Relaxed structures: W3MoS2Se4Te2

In W3MoS2Se4Te2, every Mo atom was replaced by V, Nb, Ta or Re. Each began in the structure of W3MoS2Se4Te2, and the atoms and the lattice relaxed within its symmetry.

W3MoS2Se4Te2 (P3m1), relaxed in r2SCAN+D3(BJ) (VASP):
{"group": "P3m1", "cell": {"a": 3.318, "c": 26.374}, "sites": [["Mo", "1b", "1/3", "2/3", 0.2119], ["S", "1b", "1/3", "2/3", 0.0306], ["S", "1b", "1/3", "2/3", 0.9158], ["Se", "1a", 0, 0, 0.1493], ["Se", "1a", 0, 0, 0.2746], ["Se", "1a", 0, 0, 0.6711], ["Se", "1a", 0, 0, 0.7969], ["Te", "1b", "1/3", "2/3", 0.4007], ["Te", "1b", "1/3", "2/3", 0.5441], ["W", "1a", 0, 0, 0.4724], ["W", "1a", 0, 0, 0.9732], ["W", "1b", "1/3", "2/3", 0.734]]}

W3MoS2Se4Te2 (P3m1), relaxed in rev-vdW-DF2 (VASP):
{"group": "P3m1", "cell": {"a": 3.322, "c": 26.376}, "sites": [["Mo", "1b", "1/3", "2/3", 0.2119], ["S", "1b", "1/3", "2/3", 0.0311], ["S", "1b", "1/3", "2/3", 0.9153], ["Se", "1a", 0, 0, 0.1486], ["Se", "1a", 0, 0, 0.2753], ["Se", "1a", 0, 0, 0.6702], ["Se", "1a", 0, 0, 0.7977], ["Te", "1b", "1/3", "2/3", 0.3998], ["Te", "1b", "1/3", "2/3", 0.5449], ["W", "1a", 0, 0, 0.4724], ["W", "1a", 0, 0, 0.9732], ["W", "1b", "1/3", "2/3", 0.734]]}

W3VS2Se4Te2 (P3m1), spin-polarized, relaxed in rev-vdW-DF2 (VASP):
{"group": "P3m1", "cell": {"a": 3.32, "c": 26.202}, "sites": [["S", "1b", "1/3", "2/3", 0.0331], ["S", "1b", "1/3", "2/3", 0.9164], ["Se", "1a", 0, 0, 0.1516], ["Se", "1a", 0, 0, 0.2732], ["Se", "1a", 0, 0, 0.6699], ["Se", "1a", 0, 0, 0.7982], ["Te", "1b", "1/3", "2/3", 0.397], ["Te", "1b", "1/3", "2/3", 0.5436], ["V", "1b", "1/3", "2/3", 0.2124], ["W", "1a", 0, 0, 0.4704], ["W", "1a", 0, 0, 0.9747], ["W", "1b", "1/3", "2/3", 0.734]]}

W3NbS2Se4Te2 (P3m1), relaxed in rev-vdW-DF2 (VASP):
{"group": "P3m1", "cell": {"a": 3.352, "c": 26.256}, "sites": [["Nb", "1b", "1/3", "2/3", 0.2131], ["S", "1b", "1/3", "2/3", 0.0307], ["S", "1b", "1/3", "2/3", 0.9151], ["Se", "1a", 0, 0, 0.1476], ["Se", "1a", 0, 0, 0.2784], ["Se", "1a", 0, 0, 0.6702], ["Se", "1a", 0, 0, 0.7973], ["Te", "1b", "1/3", "2/3", 0.3992], ["Te", "1b", "1/3", "2/3", 0.5444], ["W", "1a", 0, 0, 0.4719], ["W", "1a", 0, 0, 0.9729], ["W", "1b", "1/3", "2/3", 0.7338]]}

W3TaS2Se4Te2 (P3m1), relaxed in rev-vdW-DF2 (VASP):
{"group": "P3m1", "cell": {"a": 3.354, "c": 26.282}, "sites": [["S", "1b", "1/3", "2/3", 0.0305], ["S", "1b", "1/3", "2/3", 0.915], ["Se", "1a", 0, 0, 0.1476], ["Se", "1a", 0, 0, 0.2779], ["Se", "1a", 0, 0, 0.6703], ["Se", "1a", 0, 0, 0.7973], ["Ta", "1b", "1/3", "2/3", 0.2128], ["Te", "1b", "1/3", "2/3", 0.3997], ["Te", "1b", "1/3", "2/3", 0.5447], ["W", "1a", 0, 0, 0.4723], ["W", "1a", 0, 0, 0.9727], ["W", "1b", "1/3", "2/3", 0.7338]]}
